Trigonal LaPd2Ga from first principles

LaPd2Ga was modelled from LaPd2Sn (R-3m) by replacing Sn by Ga.

Method
We optimised the atoms and lattice with plane-wave r2SCAN in our DFT code, keeping the symmetry. For comparison we relaxed it with the hybrid HSE06 (our DFT code).

Computing times, on virtual CPUs of a shared AMD EPYC server
Method | k-points | One run
r2SCAN (our DFT code) | 9×9×9 | 29 s on 1 CPU
rSCAN (GPAW) | 9×9×9 | not given
SCAN+rVV10 (VASP) | 9×9×9 | not given
HSE06 (our DFT code) | 7×7×7 | 53 s on 2 CPUs
PBEsol+DMFT (w2dynamics) | 12×12×12 | not given
One run is the wall time to compute the 4-atom cell from scratch, at fixed geometry with those k-points, plus any analysis of its bands, orbitals and charges, which differs between methods. DMFT's k-points and times are for primitive cells, which can have fewer atoms, and one run covers its bands and all the iterations of its loop.

The plasma energy is the unscreened one, from the bands' slopes on the Fermi surface, which was sampled on a fine grid of its own, and not on the k-mesh. It is not the plasmon's energy, which is shifted by transitions between bands. Among metals that have been measured, Drude fits to optical data mostly come within 10% of such values for simple and noble metals. They are up to about 40% lower for transition metals and their compounds, and lower still for strongly correlated ones. The mean over directions is a root mean square, and can be far from the value in any one direction: here the values in the basal plane and along c differ by a factor of up to 1.6. The resistivity is only the part that phonons cause in a perfect, ordered crystal, by the Boltzmann equation with harmonic phonons and no thermal expansion. In tests, half of 74 compounds measured 1.1 to 2 times r2SCAN's value, or 1.2 to 2.1 times PBEsol's, in part from their defects. A quarter measured more, carbides often several times as much, and a few about a third less than was computed. The mean over directions is the inverse of the mean conductivity, and is near a polycrystal's value. HSE06 tends to make a metal's bands too wide and its moments too large, so a GGA is often nearer to measurement.

Structure
data_LaPd2Ga
_symmetry_space_group_name_H-M 'R-3m'
_symmetry_Int_Tables_number 166
_cell_length_a 4.415
_cell_length_b 4.415
_cell_length_c 14.729
_cell_angle_alpha 90
_cell_angle_beta 90
_cell_angle_gamma 120
loop_
_atom_site_label
_atom_site_fract_x
_atom_site_fract_y
_atom_site_fract_z
Pd1 0 0 0.2083
Ga1 0 0 0.5
La1 0 0 0

Stability
At 0 K, r2SCAN finds no imaginary vibration in a supercell of 256 atoms.

Properties
Formation energy (eV/atom): r2SCAN gives −0.869, HSE06 gives −0.998
Volume per atom (Å³): r2SCAN gives 20.72, HSE06 gives 20.78
Resistivity from phonons at 300 K (mean over directions), in μΩ cm: r2SCAN gives 20.3
Drude plasma energy (mean over directions), in eV: r2SCAN gives 5.37

It has no band gap in r2SCAN. It has none in HSE06 either. Dynamical mean-field theory (PBEsol+DMFT in w2dynamics; U = 5.1 eV and J = 0.7 eV on Pd d; no 4f states) describes the paramagnet at 600 K. Such results depend on U and J. The paramagnet is a Fermi liquid. It has a mass enhancement of 1.0 and no large unscreened d moment.